Ba2Au5As3 (P-4m2)

The starting structure is a calculated one from the Alexandria database (agm003343534).

Method
VASP relaxed the cell in r2SCAN, with PBE PAW potentials (As, Ba_sv_GW, Au), a 520 eV cutoff, Gaussian smearing of 0.1 eV. That geometry also served for the hybrid HSE06 (VASP). A copy was also relaxed with PBEsol (GPAW) and the machine-learned potential PET-OMat-S.

Computing times, on virtual CPUs of a shared Intel Xeon server
Method | k-points | One run
r2SCAN (VASP) | 7×7×4 | not given
r2SCAN (GPAW) | 7×7×4 | 2 min on 8 CPUs
PBEsol (GPAW) | 7×7×4 | 2.7 min on 2 CPUs
MS0 (VASP) | 7×7×4 | not given
HSE06 (VASP) | 6×6×4 | not given
PET-OMat-S | n/a | under 1 s on 1 CPU
One run is the wall time to compute the 10-atom cell from scratch, at fixed geometry with those k-points, plus any analysis of its bands, orbitals and charges, which differs between methods. HSE06 (VASP) takes its exact exchange from every second k-point along each axis.

HSE06 tends to make a metal's bands too wide and its moments too large, so a GGA is often nearer to measurement. The density of states is a broadened average over interpolated bands, and can be 20% or more from the value at the Fermi level itself.

Structure
The crystal is tetragonal (P-4m2). Its primitive cell in extended XYZ format, in Å:
10
Lattice="4.9752 0 0 0 4.9752 0 0 0 9.7298" pbc="T T T"
As 0 0 4.865
As 0 2.488 5.847
As 2.488 0 3.883
Ba 0 2.488 2.353
Ba 2.488 0 7.377
Au 0 0 0
Au 2.488 2.488 0
Au 2.488 2.488 4.865
Au 0 2.488 8.388
Au 2.488 0 1.342

Properties
Property | r2SCAN | HSE06 | PBEsol | PET-OMat-S
Formation energy (eV/atom) | −0.554 | n/a | −0.472 | −0.479
Volume per atom (Å³) | 24.08 | n/a | 23.54 | 24.83
Bulk modulus (GPa) | n/a | n/a | n/a | 63
Density of states within 0.4 eV of E_F (states/eV per atom) | 0.27 | 0.23 | 0.30 | n/a

It has no band gap in r2SCAN. It has none in HSE06 either.

Stability
At 0 K, PET-OMat-S finds it unstable, with imaginary vibration in a supercell of 40 atoms (down to 25i cm⁻¹).